Computed properties of TlCuO (Cmme)

TlCuO was derived from InCuO (Cmme; itself made from Cu2O by substitution) by replacing In by Tl.

The geometry is from PBEsol (VASP, 520 eV cutoff) under symmetry constraints.

Computing times, on virtual CPUs of a shared server
Method | k-points | One run
PBEsol (VASP) | 7×7×9 | 3 min on 1 CPU
TPSS (VASP) | 7×7×9 | 3.2 min on 8 CPUs
One run is the wall time to compute the 6-atom cell from scratch, at fixed geometry with those k-points, plus any analysis of its bands, orbitals and charges, which differs between methods.

A machine-learned potential finds that this structure, once disturbed, distorts and gains at least 63 meV per atom.

The crystal is orthorhombic (Cmme). Its primitive cell in POSCAR format:
TlCuO
1.0
4.2681 -3.4245 0
4.2681 3.4245 0
0 0 3.8826
O Cu Tl
2 2 2
Direct
0.25 0.75 0.3743
0.75 0.25 0.6257
0.5 0.5 0.5
0 0 0.5
0.5 0 0
0 0.5 0

Formation energy (eV/atom): PBEsol gives −0.404
Volume per atom (Å³): PBEsol gives 18.92
Highest TO phonon at Γ (cm⁻¹): PBEsol gives 761

It has no band gap in PBEsol. Local-orbital PBEsol in the program SIESTA has no result, as it relaxes the parent to another structure. The machine-learned potential SevenNet-l3i5 has no result, as it relaxes the parent to another structure.

At 0 K, PBEsol finds it unstable, with imaginary vibration at the zone centre (down to 52i cm⁻¹).